Relaxed structures: HfZrV4

In HfZrV4, one Hf atom in 4 was replaced by Mn, Nb or Mo. All runs used one cell of 24 atoms, in which the atoms and the lattice relaxed.

HfZrV4 (F-43m), relaxed in PBEsol:
{"group": "F-43m", "cell": {"a": 7.236}, "sites": [["Hf", "4d", 0.25, 0.25, 0.75], ["V", "16e", 0.1249, 0.1249, 0.3751], ["Zr", "4a", 0, 0, 0]]}

Mn substituting for Hf in HfZrV4 (F-43m), 1 in 4, spin-polarized, relaxed in PBEsol:
{"group": "P-43m", "cell": {"a": 7.189}, "sites": [["Hf", "3c", 0, 0.5, 0.5], ["Mn", "1a", 0, 0, 0], ["V", "4e", 0.3743, 0.3743, 0.6257], ["V", "12i", 0.1215, 0.1215, 0.6309], ["Zr", "4e", 0.2475, 0.2475, 0.2475]]}

Nb substituting for Hf in HfZrV4 (F-43m), 1 in 4, relaxed in PBEsol:
{"group": "P-43m", "cell": {"a": 7.216}, "sites": [["Hf", "3c", 0, 0.5, 0.5], ["Nb", "1a", 0, 0, 0], ["V", "4e", 0.3745, 0.3745, 0.6255], ["V", "12i", 0.1235, 0.1235, 0.6277], ["Zr", "4e", 0.2491, 0.2491, 0.2491]]}

Mo substituting for Hf in HfZrV4 (F-43m), 1 in 4, relaxed in PBEsol:
{"group": "P-43m", "cell": {"a": 7.199}, "sites": [["Hf", "3c", 0, 0.5, 0.5], ["Mo", "1a", 0, 0, 0], ["V", "4e", 0.3742, 0.3742, 0.6258], ["V", "12i", 0.1221, 0.1221, 0.6299], ["Zr", "4e", 0.2485, 0.2485, 0.2485]]}
